V4Ni4SnSi3 (P-43m)

V4Ni4SnSi3 was modelled from VCoSi (F-43m; itself made from CoSi2 by substitution) by replacing 25% of the Si by Sn in an ordered pattern, then replacing Co by Ni.

How was it computed?
Structure relaxed by PBE in the program VASP. Relaxed separately: the machine-learned potential PET-OMat-S.

Computing times, on virtual CPUs of a shared server
Method | k-points | One run
PBE (VASP) | 6×6×6 | 4.2 min on 2 CPUs
PET-OMat-S | n/a | under 1 s on 1 CPU
One run is the wall time to compute the 12-atom cell from scratch, at fixed geometry with those k-points, plus any analysis of its bands, orbitals and charges, which differs between methods.

The density of states is a broadened average over interpolated bands, and can be 20% or more from the value at the Fermi level itself. The spins were started parallel, and another order may lie lower.

What does the calculation predict?
Property | PBE | PET-OMat-S
Formation energy (eV/atom) | −0.240 | −0.260
Spin moment per atom (μB) | 0.33 | n/a
Volume per atom (Å³) | 14.53 | 14.45
Bulk modulus (GPa) | n/a | 153
Density of states within 0.4 eV of E_F (states/eV per atom) | 0.92 | n/a

It has no band gap in PBE, and the states at the Fermi level are mainly V d and Ni d.

What is known of its stability?
At 0 K, PET-OMat-S finds no imaginary vibration at the zone centre.

Where are the atoms?
The crystal is cubic, P-43m (No. 215), with a = 5.587 Å. Its sites are Sn 1a (0, 0, 0); Si 3c (0, 1/2, 1/2); V 1b (1/2, 1/2, 1/2), 3d (0, 0, 1/2); Ni 4e (0.264, 0.264, 0.736).